Relaxed structures: HfZrSe4

Sheets with different numbers of layers were taken from layered HfZrSe4, stacked as in the bulk. Each sheet stands free in vacuum, and its atoms and in-plane lattice relaxed.

HfZrSe4 (P21/m), relaxed in PBE+D3(BJ) (GPAW):
{"group": "P2_1/m", "cell": {"a": 8.839, "b": 3.729, "c": 8.846, "beta": 93.62}, "sites": [["Hf", "2e", 0.125, 0.25, 0.3753], ["Se", "2e", 0.0893, 0.25, 0.6728], ["Se", "2e", 0.1587, 0.25, 0.078], ["Se", "2e", 0.3385, 0.75, 0.4244], ["Se", "2e", 0.4096, 0.75, 0.8265], ["Zr", "2e", 0.3749, 0.75, 0.1252]]}

A sheet of HfZrSe4 (P21/m), 1 layer, relaxed in PBE+D3(BJ) (GPAW):
12
Lattice="12.9451 0 0 0 3.7497 0 0 0 16.2025" pbc="T T F"
Se 0.522 0.937 6.517
Se 7.029 0.937 6.509
Se 3.769 2.812 6.506
Se 10.253 2.812 6.519
Zr 4.856 0.937 8.096
Hf 11.321 0.937 8.107
Zr 1.612 2.812 8.107
Hf 8.092 2.812 8.096
Se 2.698 0.937 9.696
Se 9.16 0.937 9.683
Se 5.946 2.812 9.686
Se 12.384 2.812 9.693

A sheet of HfZrSe4 (P21/m), 2 layers, relaxed in PBE+D3(BJ) (GPAW):
24
Lattice="12.9166 0 0 0 3.7417 0 0 0 22.2607" pbc="T T F"
Se 0.521 0.935 6.502
Se 7.01 0.935 6.5
Se 3.763 2.806 6.497
Se 10.227 2.806 6.505
Zr 4.842 0.935 8.094
Hf 11.296 0.935 8.093
Zr 1.608 2.806 8.098
Hf 8.072 2.806 8.088
Se 2.688 0.935 9.689
Se 9.142 0.935 9.674
Se 5.933 2.806 9.682
Se 12.355 2.806 9.681
Se 0.551 0.935 12.579
Se 6.973 0.935 12.579
Se 3.765 2.806 12.587
Se 10.218 2.806 12.571
Hf 4.834 0.935 14.173
Zr 11.299 0.935 14.162
Hf 1.611 2.806 14.168
Zr 8.064 2.806 14.166
Se 2.68 0.935 15.756
Se 9.144 0.935 15.763
Se 5.896 2.806 15.761
Se 12.385 2.806 15.759
